Relaxed structures: LaAg3Al2

In LaAg3Al2, every Ag atom was replaced by Li, Cu or Au. Each began in the structure of LaAg3Al2, and the atoms and the lattice relaxed within its symmetry.

LaAg3Al2 (P6/mmm), relaxed in r2SCAN (our DFT code):
{"group": "P6/mmm", "cell": {"a": 5.742, "c": 4.252}, "sites": [["Ag", "3g", 0, 0.5, 0.5], ["Al", "2c", "1/3", "2/3", 0], ["La", "1a", 0, 0, 0]]}

LaAg3Al2 (P6/mmm), relaxed in PBEsol (our DFT code):
{"group": "P6/mmm", "cell": {"a": 5.682, "c": 4.225}, "sites": [["Ag", "3g", 0, 0.5, 0.5], ["Al", "2c", "1/3", "2/3", 0], ["La", "1a", 0, 0, 0]]}

LaAg3Al2 (P6/mmm), relaxed in MS-PBEl (VASP):
{"group": "P6/mmm", "cell": {"a": 5.761, "c": 4.208}, "sites": [["Ag", "3g", 0, 0.5, 0.5], ["Al", "2c", "1/3", "2/3", 0], ["La", "1a", 0, 0, 0]]}

LaAg3Al2 (P6/mmm), relaxed in HSE12s (our DFT code):
{"group": "P6/mmm", "cell": {"a": 5.834, "c": 4.201}, "sites": [["Ag", "3g", 0, 0.5, 0.5], ["Al", "2c", "1/3", "2/3", 0], ["La", "1a", 0, 0, 0]]}

LaAg3Al2 (P6/mmm), relaxed in HSE06 (our DFT code):
{"group": "P6/mmm", "cell": {"a": 5.83, "c": 4.185}, "sites": [["Ag", "3g", 0, 0.5, 0.5], ["Al", "2c", "1/3", "2/3", 0], ["La", "1a", 0, 0, 0]]}

LaAg3Al2 (P6/mmm), relaxed in vdW-DF-cx (SIESTA):
{"group": "P6/mmm", "cell": {"a": 5.719, "c": 4.256}, "sites": [["Ag", "3g", 0, 0.5, 0.5], ["Al", "2c", "1/3", "2/3", 0], ["La", "1a", 0, 0, 0]]}

LaLi3Al2 (P6/mmm), unstable to distortion according to a learned potential, relaxed in PBEsol (our DFT code):
{"group": "P6/mmm", "cell": {"a": 5.49, "c": 4.708}, "sites": [["Al", "2c", "1/3", "2/3", 0], ["La", "1a", 0, 0, 0], ["Li", "3g", 0, 0.5, 0.5]]}

LaLi3Al2 (P6/mmm), unstable to distortion according to a learned potential, relaxed in MS-PBEl (VASP):
{"group": "P6/mmm", "cell": {"a": 5.553, "c": 4.77}, "sites": [["Al", "2c", "1/3", "2/3", 0], ["La", "1a", 0, 0, 0], ["Li", "3g", 0, 0.5, 0.5]]}

LaLi3Al2 (P6/mmm), unstable to distortion according to a learned potential, relaxed in HSE12s (our DFT code):
{"group": "P6/mmm", "cell": {"a": 5.552, "c": 4.768}, "sites": [["Al", "2c", "1/3", "2/3", 0], ["La", "1a", 0, 0, 0], ["Li", "3g", 0, 0.5, 0.5]]}

LaLi3Al2 (P6/mmm), unstable to distortion according to a learned potential, relaxed in HSE06 (our DFT code):
{"group": "P6/mmm", "cell": {"a": 5.535, "c": 4.768}, "sites": [["Al", "2c", "1/3", "2/3", 0], ["La", "1a", 0, 0, 0], ["Li", "3g", 0, 0.5, 0.5]]}

LaLi3Al2 (P6/mmm), unstable to distortion according to a learned potential, relaxed in vdW-DF-cx (SIESTA):
{"group": "P6/mmm", "cell": {"a": 5.55, "c": 4.759}, "sites": [["Al", "2c", "1/3", "2/3", 0], ["La", "1a", 0, 0, 0], ["Li", "3g", 0, 0.5, 0.5]]}

LaCu3Al2 (P6/mmm), relaxed in PBEsol (our DFT code):
{"group": "P6/mmm", "cell": {"a": 5.356, "c": 3.975}, "sites": [["Al", "2c", "1/3", "2/3", 0], ["Cu", "3g", 0, 0.5, 0.5], ["La", "1a", 0, 0, 0]]}

LaCu3Al2 (P6/mmm), relaxed in MS-PBEl (VASP):
{"group": "P6/mmm", "cell": {"a": 5.426, "c": 3.964}, "sites": [["Al", "2c", "1/3", "2/3", 0], ["Cu", "3g", 0, 0.5, 0.5], ["La", "1a", 0, 0, 0]]}

LaCu3Al2 (P6/mmm), relaxed in HSE12s (our DFT code):
{"group": "P6/mmm", "cell": {"a": 5.588, "c": 3.886}, "sites": [["Al", "2c", "1/3", "2/3", 0], ["Cu", "3g", 0, 0.5, 0.5], ["La", "1a", 0, 0, 0]]}

LaCu3Al2 (P6/mmm), relaxed in HSE06 (our DFT code):
{"group": "P6/mmm", "cell": {"a": 5.569, "c": 3.877}, "sites": [["Al", "2c", "1/3", "2/3", 0], ["Cu", "3g", 0, 0.5, 0.5], ["La", "1a", 0, 0, 0]]}

LaCu3Al2 (P6/mmm), relaxed in vdW-DF-cx (SIESTA):
{"group": "P6/mmm", "cell": {"a": 5.367, "c": 4.009}, "sites": [["Al", "2c", "1/3", "2/3", 0], ["Cu", "3g", 0, 0.5, 0.5], ["La", "1a", 0, 0, 0]]}

LaAu3Al2 (P6/mmm), unstable to distortion according to a learned potential, relaxed in PBEsol (our DFT code):
{"group": "P6/mmm", "cell": {"a": 5.771, "c": 4.08}, "sites": [["Al", "2c", "1/3", "2/3", 0], ["Au", "3g", 0, 0.5, 0.5], ["La", "1a", 0, 0, 0]]}

LaAu3Al2 (P6/mmm), unstable to distortion according to a learned potential, relaxed in MS-PBEl (VASP):
{"group": "P6/mmm", "cell": {"a": 5.799, "c": 4.08}, "sites": [["Al", "2c", "1/3", "2/3", 0], ["Au", "3g", 0, 0.5, 0.5], ["La", "1a", 0, 0, 0]]}

LaAu3Al2 (P6/mmm), unstable to distortion according to a learned potential, relaxed in HSE12s (our DFT code):
{"group": "P6/mmm", "cell": {"a": 5.878, "c": 4.04}, "sites": [["Al", "2c", "1/3", "2/3", 0], ["Au", "3g", 0, 0.5, 0.5], ["La", "1a", 0, 0, 0]]}

LaAu3Al2 (P6/mmm), unstable to distortion according to a learned potential, relaxed in HSE06 (our DFT code):
{"group": "P6/mmm", "cell": {"a": 5.872, "c": 4.042}, "sites": [["Al", "2c", "1/3", "2/3", 0], ["Au", "3g", 0, 0.5, 0.5], ["La", "1a", 0, 0, 0]]}

LaAu3Al2 (P6/mmm), unstable to distortion according to a learned potential, relaxed in vdW-DF-cx (SIESTA):
{"group": "P6/mmm", "cell": {"a": 5.82, "c": 4.099}, "sites": [["Al", "2c", "1/3", "2/3", 0], ["Au", "3g", 0, 0.5, 0.5], ["La", "1a", 0, 0, 0]]}

LaCu3Al2 (P6/mmm), held on the lattice of LaAg3Al2, relaxed in r2SCAN (our DFT code):
{"group": "P6/mmm", "cell": {"a": 5.742, "c": 4.252}, "sites": [["Al", "2c", "1/3", "2/3", 0], ["Cu", "3g", 0, 0.5, 0.5], ["La", "1a", 0, 0, 0]]}

LaCu3Al2 (P6/mmm), held on the lattice of LaAg3Al2, relaxed in PBEsol (our DFT code):
{"group": "P6/mmm", "cell": {"a": 5.682, "c": 4.225}, "sites": [["Al", "2c", "1/3", "2/3", 0], ["Cu", "3g", 0, 0.5, 0.5], ["La", "1a", 0, 0, 0]]}

LaCu3Al2 (P6/mmm), held on the lattice of LaAg3Al2, relaxed in MS-PBEl (VASP):
{"group": "P6/mmm", "cell": {"a": 5.761, "c": 4.208}, "sites": [["Al", "2c", "1/3", "2/3", 0], ["Cu", "3g", 0, 0.5, 0.5], ["La", "1a", 0, 0, 0]]}

LaCu3Al2 (P6/mmm), held on the lattice of LaAg3Al2, relaxed in HSE12s (our DFT code):
{"group": "P6/mmm", "cell": {"a": 5.835, "c": 4.201}, "sites": [["Al", "2c", "1/3", "2/3", 0], ["Cu", "3g", 0, 0.5, 0.5], ["La", "1a", 0, 0, 0]]}

LaCu3Al2 (P6/mmm), held on the lattice of LaAg3Al2, relaxed in HSE06 (our DFT code):
{"group": "P6/mmm", "cell": {"a": 5.829, "c": 4.185}, "sites": [["Al", "2c", "1/3", "2/3", 0], ["Cu", "3g", 0, 0.5, 0.5], ["La", "1a", 0, 0, 0]]}

LaCu3Al2 (P6/mmm), held on the lattice of LaAg3Al2, relaxed in vdW-DF-cx (SIESTA):
{"group": "P6/mmm", "cell": {"a": 5.719, "c": 4.256}, "sites": [["Al", "2c", "1/3", "2/3", 0], ["Cu", "3g", 0, 0.5, 0.5], ["La", "1a", 0, 0, 0]]}
